Relaxed structures: TiMoTe4

The amount of V in TiMoTe4 was varied, by putting it in place of one Ti atom in cells of 54 and 24 atoms. In each cell the atoms and the lattice relaxed.

TiMoTe4 (P-6m2), relaxed in rVV10:
{"group": "P-6m2", "cell": {"a": 3.693, "c": 13.944}, "sites": [["Mo", "1d", "1/3", "2/3", 0.5], ["Te", "2g", 0, 0, 0.3718], ["Te", "2h", "1/3", "2/3", 0.1299], ["Ti", "1a", 0, 0, 0]]}

V substituting for Ti in TiMoTe4 (P-6m2), 11.1% V, spin-polarized, relaxed in rVV10:
{"group": "P-6m2", "cell": {"a": 11.071, "c": 13.899}, "sites": [["Mo", "3k", 0.1111, 0.5556, 0.5], ["Mo", "3k", 0.1112, 0.2224, 0.5], ["Mo", "3k", 0.4443, 0.2221, 0.5], ["Te", "2g", 0, 0, 0.3716], ["Te", "2h", "1/3", "2/3", 0.3712], ["Te", "2i", "2/3", "1/3", 0.3715], ["Te", "6n", 0.1092, 0.2183, 0.1295], ["Te", "6n", 0.1105, 0.5553, 0.1293], ["Te", "6n", 0.4446, 0.2223, 0.1304], ["Te", "12o", 0.0001, 0.3334, 0.3713], ["Ti", "1c", "1/3", "2/3", 0], ["Ti", "1e", "2/3", "1/3", 0], ["Ti", "6l", 0.33, 0.0004, 0], ["V", "1a", 0, 0, 0]]}

V substituting for Ti in TiMoTe4 (P-6m2), 25% V, spin-polarized, relaxed in rVV10:
{"group": "P-6m2", "cell": {"a": 7.365, "c": 13.872}, "sites": [["Mo", "1f", "2/3", "1/3", 0.5], ["Mo", "3k", 0.1667, 0.3334, 0.5], ["Te", "2g", 0, 0, 0.371], ["Te", "2i", "2/3", "1/3", 0.1312], ["Te", "6n", 0.0001, 0.5, 0.3708], ["Te", "6n", 0.1646, 0.3292, 0.1287], ["Ti", "3j", 0.5003, 0.0007, 0], ["V", "1a", 0, 0, 0]]}
